Computed properties of In2GeTe (R-3m)

In2GeTe was modelled from Sc2GeTe (R-3m) by replacing Sc by In.

Method
The geometry is from r2SCAN (VASP, 500 eV cutoff) under symmetry constraints. Single-point runs followed with RPA@r2SCAN (VASP). Values from PBEsol (VASP) and the machine-learned potential PET-OMat-S follow a separate relaxation.

Computing times, on virtual CPUs of a shared Intel Xeon server
Method | k-points | One run
r2SCAN (VASP) | 11×11×11 | 3.4 min on 2 CPUs
PBEsol (VASP) | 11×11×11 | 1.9 min on 1 CPU
RPA@r2SCAN (VASP) | n/a | 2 h on 16 CPUs
PET-OMat-S | n/a | under 1 s on 1 CPU
One run is the wall time to compute the 4-atom cell from scratch, at fixed geometry with those k-points, plus any analysis of its bands, orbitals and charges, which differs between methods. The RPA's time for a cell covers about twenty starts of its program, on the primitive cell and several k-meshes, which count as one run.

The RPA's numerical error is about 5 meV per atom in a crystal with a clear gap and 15 in one without, or at times three times that, so it doesn't resolve smaller differences. The Fermi velocity is from interpolated bands, which at times puts it 10 to 20% too low. The density of states is a broadened average over interpolated bands, and can be 20% or more from the value at the Fermi level itself.

Structure
The crystal is trigonal, R-3m (No. 166, hexagonal axes), with a = 4.157 Å, c = 21.139 Å. Its sites are In 6c (0, 0, 0.2597); Ge 3a (0, 0, 0); Te 3b (0, 0, 1/2).

Properties
Property | r2SCAN | PBEsol | RPA@r2SCAN | PET-OMat-S
Formation energy (eV/atom) | −0.082 | −0.044 | −0.037 | −0.044
Volume per atom (Å³) | 26.36 | 25.70 | n/a | 27.29
Bulk modulus (GPa) | n/a | n/a | n/a | 49
Density of states at E_F (states/eV per atom) | 0.51 | 0.50 | n/a | n/a
Mean Fermi velocity (10⁵ m/s) | 7.8 | 8.3 | n/a | n/a

It has no band gap in r2SCAN, and the states at the Fermi level are mainly Ge p, In p and Te p. GAM in the program VASP disagrees on the formation energy, giving 0.197 eV/atom.

Stability
At 0 K, PET-OMat-S finds a vibration that is very soft or unstable.